Relaxed structures: V

Superlattices of V and Ta were built with (110) interfaces. Each has n planes of V and then n of Ta, and n was varied. Each stands free: its atoms and lattice relaxed, so the two kinds of layer share one in-plane lattice. The two pure crystals are given unstrained, in the same structure.

V (Im-3m), relaxed in r2SCAN (GPAW):
{"group": "Im-3m", "cell": {"a": 2.998}, "sites": [["V", "2a", 0, 0, 0]]}

TaV (Cmmm), 1 + 1 superlattice, relaxed in PBE (VASP):
{"group": "Cmmm", "cell": {"a": 3.216, "b": 4.582, "c": 4.365}, "sites": [["Ta", "2a", 0, 0, 0], ["V", "2c", 0, 0.5, 0.5]]}

TaV (Cmmm), 1 + 1 superlattice, relaxed in r2SCAN (GPAW):
{"group": "Cmmm", "cell": {"a": 3.213, "b": 4.585, "c": 4.34}, "sites": [["Ta", "2a", 0, 0, 0], ["V", "2c", 0, 0.5, 0.5]]}

TaV (Cmmm), 1 + 1 superlattice, relaxed in PBEsol (SIESTA):
{"group": "Cmmm", "cell": {"a": 3.176, "b": 4.532, "c": 4.322}, "sites": [["Ta", "2a", 0, 0, 0], ["V", "2c", 0, 0.5, 0.5]]}

TaV (Cmme), 2 + 2 superlattice, relaxed in PBE (VASP):
{"group": "Cmme", "cell": {"a": 3.223, "b": 4.587, "c": 8.658}, "sites": [["Ta", "4g", 0, 0.25, 0.8588], ["V", "4g", 0, 0.25, 0.3926]]}

TaV (Cmmm), 3 + 3 superlattice, relaxed in PBE (VASP):
{"group": "Cmmm", "cell": {"a": 3.211, "b": 4.584, "c": 13.021}, "sites": [["Ta", "2c", 0, 0.5, 0.5], ["Ta", "4k", 0, 0, 0.312], ["V", "2a", 0, 0, 0], ["V", "4l", 0, 0.5, 0.1451]]}
